Relaxed structures: GeSiO4

One point defect at a time was put into GeSiO4: O vacancy (site 1 of 4); Si vacancy. The perfect cell has 24 atoms. Its lattice was held, and the atoms relaxed.

A neutral O vacancy (site 1 of 4) in GeSiO4 (P21), 24-atom cell, relaxed in PBEsol (VASP):
23
Lattice="-4.9995 5.0371 0.0094 -4.9995 -5.0371 0.0094 4.9864 0 7.0268" pbc="T T T"
O -5.158 0.455 0.166
O -0.485 0.512 0.348
Si -5.14 -0.997 0.878
Si -0.415 -0.971 1.002
O -6.629 -1.307 1.448
O -4.041 -1.013 2.061
O -4.334 4.001 2.206
Ge -2.367 -1.48 2.378
Ge -2.75 3.49 2.739
O -2.503 -3.226 2.775
O -2.907 1.784 3.096
O -2.156 -0.811 4.021
O -2.425 4.385 4.202
Ge -2.255 -3.939 4.349
Ge -2.308 0.861 4.467
O -0.6 -3.674 4.821
O -0.706 1.487 4.775
O 1.754 1.609 5.692
O -3.263 0.966 5.935
Si 0.186 1.606 6.125
Si 0.202 -3.598 6.225
O 0.233 -2.079 6.762
O -0.159 3.018 6.851

A neutral Si vacancy in GeSiO4 (P21), 24-atom cell, spin-polarized, relaxed in PBEsol (VASP):
23
Lattice="-4.9995 5.0371 0.0094 -4.9995 -5.0371 0.0094 4.9864 0 7.0268" pbc="T T T"
O -4.996 0.376 0.128
O -1.79 -1.009 0.7
Si -5.142 -1.063 0.873
O -0.261 0.553 0.872
O -6.657 -1.197 1.443
O -4.544 3.765 1.879
O -4.104 -1.178 2.125
Ge -2.369 -1.435 2.361
Ge -2.917 3.539 2.586
O -2.13 -3.126 2.823
O -3.009 1.866 3.128
O -1.94 -0.61 3.85
O 2.16 -0.527 4.029
Ge -2.262 -3.946 4.376
Ge -2.337 0.977 4.481
O -0.817 1.694 4.938
O -0.703 -4.146 5.121
O 1.721 1.772 5.612
O -3.273 0.844 5.965
Si 0.205 1.665 6.204
Si 0.202 -3.821 6.425
O 0.117 -2.228 6.79
O 0.026 3.147 6.954
